Relaxed structures: Sc2CoIn

In Sc2CoIn, a fraction x of the In atoms was replaced by Ga. Every composition used one cell of 12 atoms with 3 of these sites, and the atoms and the lattice relaxed.

Sc2CoIn (Cmmm), spin-polarized, relaxed in PBEsol (doubtful: the k-mesh, or the interpolation on it, may be too coarse):
{"group": "Cmmm", "cell": {"a": 4.408, "b": 4.409, "c": 7.502}, "sites": [["Co", "2b", 0, 0.5, 0], ["In", "2c", 0, 0.5, 0.5], ["Sc", "4k", 0, 0, 0.2018]]}

Sc2CoIn (Cmmm), spin-polarized, relaxed in r2SCAN (doubtful):
{"group": "Cmmm", "cell": {"a": 4.632, "b": 4.633, "c": 7.119}, "sites": [["Co", "2b", 0, 0.5, 0], ["In", "2c", 0, 0.5, 0.5], ["Sc", "4k", 0, 0, 0.2111]]}

Sc2CoIn (Cmmm), spin-polarized, relaxed in HSE06 (doubtful):
{"group": "Cmmm", "cell": {"a": 4.719, "b": 4.722, "c": 7.016}, "sites": [["Co", "2b", 0, 0.5, 0], ["In", "2c", 0, 0.5, 0.5], ["Sc", "4k", 0, 0, 0.2144]]}

Sc6Co3In2Ga (Cmmm), spin-polarized, relaxed in r2SCAN (doubtful):
{"group": "Cmmm", "cell": {"a": 4.63, "b": 13.882, "c": 6.913}, "sites": [["Co", "2b", 0, 0.5, 0], ["Co", "4i", 0, 0.1667, 0], ["Ga", "2c", 0, 0.5, 0.5], ["In", "4j", 0, 0.1672, 0.5], ["Sc", "4k", 0, 0, 0.22], ["Sc", "8n", 0, 0.3362, 0.2166]]}

Sc6Co3In2Ga (Cmmm), spin-polarized, relaxed in HSE06 (doubtful):
{"group": "Cmmm", "cell": {"a": 4.704, "b": 14.106, "c": 6.862}, "sites": [["Co", "2b", 0, 0.5, 0], ["Co", "4i", 0, 0.1671, 0], ["Ga", "2c", 0, 0.5, 0.5], ["In", "4j", 0, 0.1669, 0.5], ["Sc", "4k", 0, 0, 0.222], ["Sc", "8n", 0, 0.336, 0.2191]]}

Sc6Co3InGa2 (Cmmm), spin-polarized, relaxed in r2SCAN (doubtful):
{"group": "Cmmm", "cell": {"a": 4.606, "b": 13.817, "c": 6.754}, "sites": [["Co", "2a", 0, 0, 0], ["Co", "4i", 0, 0.3334, 0], ["Ga", "4j", 0, 0.335, 0.5], ["In", "2d", 0, 0, 0.5], ["Sc", "4l", 0, 0.5, 0.2207], ["Sc", "8n", 0, 0.1699, 0.2258]]}

Sc2CoGa (P4/mmm), spin-polarized, relaxed in PBEsol:
{"group": "P4/mmm", "cell": {"a": 3.16, "c": 6.591}, "sites": [["Co", "1c", 0.5, 0.5, 0], ["Ga", "1d", 0.5, 0.5, 0.5], ["Sc", "2g", 0, 0, 0.2274]]}
